Relaxed structures from a DFT study of Zn on Be's site in BeO (P63mc)

They can include metastable forms and reference structures, such as a clean host or a free molecule. Learned potentials proposed many of the starting structures, and made any amorphous part.

A periodic cell (Be51O52Zn, charge +1, net moment 1 μB), relaxed in DD-RSH-CAM:
104
Lattice="6.7271 6.991 0 -2.6908 9.3213 0 4.0363 2.3303 8.741" pbc="T T T"
O 0 6.212 1.649
O -1.34 8.539 1.647
O 1.34 8.545 1.649
O 4.026 8.543 1.649
O 5.381 10.888 1.647
O 1.347 3.892 1.654
O 4.03 3.875 1.655
O 2.692 6.218 1.654
O 5.367 6.207 1.654
O 0.009 10.869 1.652
O 2.699 10.877 1.652
O 4.029 13.213 1.652
O 6.724 8.544 1.914
Be 2.697 3.107 2.192
Be 4.019 5.417 2.192
Be 1.351 5.458 2.187
Be 5.251 7.696 2.239
Be 0.011 7.751 2.188
Be 2.669 7.768 2.188
Be -1.219 10.021 2.238
Be 1.368 10.093 2.185
Be 4.033 10.104 2.187
Be 6.724 10.246 2.238
Be 2.689 12.429 2.188
Be 5.373 12.451 2.186
Be 4.033 14.753 2.187
O 2.692 3.108 3.847
O 1.342 5.44 3.829
O 4.034 5.43 3.848
O 0 7.769 3.833
O 2.689 7.768 3.831
O 5.375 7.764 3.839
O 8.076 7.763 3.839
O 1.346 10.096 3.828
O 4.037 10.097 3.83
O 6.725 10.105 3.839
O 2.686 12.43 3.846
O 5.381 12.431 3.83
O 4.036 14.759 3.828
Be 1.351 3.898 4.372
Be 4.038 3.882 4.382
Be 2.681 6.22 4.364
Be 5.388 6.2 4.372
Be 1.343 8.545 4.369
Be 6.726 8.546 4.394
Be 4.02 8.552 4.377
Be 0.013 10.873 4.371
Be 2.689 10.868 4.362
Be 5.363 10.886 4.377
Be 4.041 13.206 4.362
Be 6.726 13.208 4.369
Be 5.381 15.515 4.378
O 2.682 6.233 6.003
O 5.392 6.227 6.003
O 4.038 8.54 6.014
O 6.728 8.548 6.017
O 9.405 8.528 6.003
O 1.336 8.552 6.016
O 2.694 10.858 6.003
O 5.377 10.876 6.014
O 8.054 10.88 6.003
O 4.054 13.205 6.003
O 6.735 13.206 6.016
O 5.378 15.528 6.015
O 4.033 3.883 6.096
Be 4.034 5.516 6.514
Be 2.678 7.788 6.548
Be 1.34 10.098 6.545
Be 4.041 10.086 6.548
Be 9.349 10.059 6.514
Be 2.758 12.388 6.511
Be 5.401 12.429 6.548
Be 8.075 12.435 6.545
Be 4.037 14.753 6.545
Be 8.061 7.748 6.555
Be 5.386 7.779 6.556
Be 6.711 10.101 6.555
Be 6.726 14.757 6.551
O 6.716 5.42 8.203
O 4.036 5.679 8.16
O 8.043 7.723 8.206
O 2.665 7.815 8.202
O 5.4 7.798 8.206
O 9.209 9.978 8.161
O 4.052 10.066 8.198
O 6.69 10.099 8.204
O 2.9 12.306 8.159
O 5.433 12.426 8.203
O 8.091 12.428 8.203
O 6.726 14.759 8.204
O 8.061 17.106 8.204
Zn 4.037 3.884 8.549
Be 5.412 6.28 8.733
Be 4.041 8.545 8.734
Be 9.361 8.484 8.733
Be 6.723 8.551 8.737
Be 2.733 10.813 8.729
Be 5.375 10.869 8.734
Be 7.998 10.869 8.731
Be 4.116 13.189 8.731
Be 6.748 13.21 8.736
Be 9.391 13.284 8.729
Be 5.372 15.513 8.738
Be 8.056 15.553 8.736

A periodic cell (Be51O52Zn, charge +2, net moment 2 μB), relaxed in DD-RSH-CAM:
104
Lattice="6.7271 6.991 0 -2.6908 9.3213 0 4.0363 2.3303 8.741" pbc="T T T"
Be -0.007 6.208 0.005
Be 2.7 6.224 0.004
Be 5.323 6.152 0.008
Be -1.293 8.472 -0.001
Be 3.939 8.55 0.008
Be 0.111 10.855 0.007
Be 2.7 10.883 0.002
Be 5.263 10.988 0.034
Be 1.361 13.187 0.004
Be 4.012 13.236 0.002
Be 1.501 3.946 0.066
O -0.002 6.209 1.648
O 2.686 6.21 1.648
O -1.337 8.544 1.646
O 1.338 8.543 1.649
O 5.381 10.888 1.645
O 1.353 3.877 1.659
O 4.032 3.873 1.658
O 5.362 6.215 1.653
O 4.019 8.543 1.653
O 0.016 10.865 1.659
O 2.705 10.879 1.655
O 4.029 13.219 1.651
O 6.714 8.548 1.894
Be 2.712 3.094 2.212
Be 4.017 5.414 2.191
Be 1.346 5.461 2.194
Be 5.245 7.7 2.249
Be 0.013 7.752 2.193
Be 2.662 7.768 2.189
Be -1.207 10.017 2.249
Be 1.377 10.089 2.193
Be 4.025 10.099 2.202
Be 6.72 10.245 2.249
Be 2.693 12.428 2.193
Be 5.37 12.463 2.197
Be 4.034 14.759 2.189
O 1.341 5.438 3.824
O 4.034 5.43 3.848
O -0.003 7.765 3.834
O 2.683 7.772 3.827
O 5.368 7.764 3.842
O 8.076 7.763 3.841
O 1.344 10.097 3.833
O 4.035 10.097 3.834
O 6.724 10.104 3.837
O 2.688 12.43 3.85
O 5.382 12.426 3.83
O 4.04 14.76 3.825
O 2.695 3.107 3.854
Be 2.672 6.228 4.343
Be 1.348 3.899 4.372
Be 4.041 3.876 4.353
Be 5.396 6.203 4.352
Be 1.337 8.547 4.369
Be 6.723 8.543 4.387
Be 4.014 8.553 4.378
Be 0.013 10.873 4.377
Be 2.688 10.867 4.362
Be 5.36 10.884 4.382
Be 4.046 13.207 4.357
Be 6.725 13.207 4.37
Be 5.383 15.514 4.38
O 2.675 6.231 5.988
O 5.394 6.214 5.993
O 4.032 8.537 6.017
O 6.721 8.542 6.015
O 9.405 8.539 6.014
O 1.339 8.556 6.019
O 2.694 10.864 6.007
O 5.372 10.876 6.019
O 8.05 10.883 6.005
O 4.061 13.209 6
O 6.734 13.211 6.016
O 5.379 15.53 6.02
O 4.035 3.892 6.108
Be 4.027 5.496 6.372
Be 2.617 3.081 6.495
Be 2.673 7.79 6.536
Be 5.379 7.769 6.525
Be 8.06 7.751 6.548
Be 1.341 10.102 6.546
Be 4.04 10.084 6.548
Be 6.703 10.097 6.545
Be 2.776 12.39 6.496
Be 5.408 12.428 6.548
Be 8.063 12.438 6.537
Be 4.051 14.75 6.54
Be 6.73 14.762 6.553
O 4.033 5.738 8.126
O 6.734 5.416 8.215
O 5.365 7.738 8.195
O 8.042 7.734 8.207
O 2.663 7.805 8.204
O 9.204 10.019 8.168
O 4.052 10.056 8.205
O 6.684 10.084 8.201
O 2.928 12.323 8.155
O 5.441 12.419 8.207
O 8.091 12.432 8.208
O 6.732 14.763 8.212
O 8.061 17.124 8.212
Zn 4.06 3.803 8.566
Be 5.374 10.863 8.74
